Relaxed structures: PtCuAl

In PtCuAl, every Al atom was replaced by Co, Ni, Ga or Ir. Each began in the structure of PtCuAl, and the atoms and the lattice relaxed within its symmetry.

PtCuAl (F-43m), unstable to distortion according to a learned potential, relaxed in PBE (VASP):
{"group": "F-43m", "cell": {"a": 5.763}, "sites": [["Al", "4c", 0.25, 0.25, 0.25], ["Cu", "4b", 0, 0, 0.5], ["Pt", "4d", 0.25, 0.25, 0.75]]}

PtCuCo (F-43m), spin-polarized, unstable to distortion according to a learned potential, relaxed in PBE (VASP):
{"group": "F-43m", "cell": {"a": 5.65}, "sites": [["Co", "4d", 0.25, 0.25, 0.75], ["Cu", "4b", 0, 0, 0.5], ["Pt", "4c", 0.25, 0.25, 0.25]]}

PtCuNi (F-43m), spin-polarized, relaxed in PBE (VASP):
{"group": "F-43m", "cell": {"a": 5.641}, "sites": [["Cu", "4b", 0, 0, 0.5], ["Ni", "4d", 0.25, 0.25, 0.75], ["Pt", "4c", 0.25, 0.25, 0.25]]}

PtCuGa (F-43m), unstable to distortion according to a learned potential, relaxed in PBE (VASP):
{"group": "F-43m", "cell": {"a": 5.797}, "sites": [["Cu", "4b", 0, 0, 0.5], ["Ga", "4d", 0.25, 0.25, 0.75], ["Pt", "4c", 0.25, 0.25, 0.25]]}

PtCuIr (F-43m), relaxed in PBE (VASP):
{"group": "F-43m", "cell": {"a": 5.748}, "sites": [["Cu", "4b", 0, 0, 0.5], ["Ir", "4c", 0.25, 0.25, 0.25], ["Pt", "4d", 0.25, 0.25, 0.75]]}

PtCuGa (F-43m), held on the lattice of PtCuAl, relaxed in PBEsol (Quantum ESPRESSO):
{"group": "F-43m", "cell": {"a": 5.684}, "sites": [["Cu", "4b", 0, 0, 0.5], ["Ga", "4c", 0.25, 0.25, 0.25], ["Pt", "4d", 0.25, 0.25, 0.75]]}

PtCuGa (F-43m), held on the lattice of PtCuAl, relaxed in PBE (VASP):
{"group": "F-43m", "cell": {"a": 5.763}, "sites": [["Cu", "4b", 0, 0, 0.5], ["Ga", "4c", 0.25, 0.25, 0.25], ["Pt", "4d", 0.25, 0.25, 0.75]]}
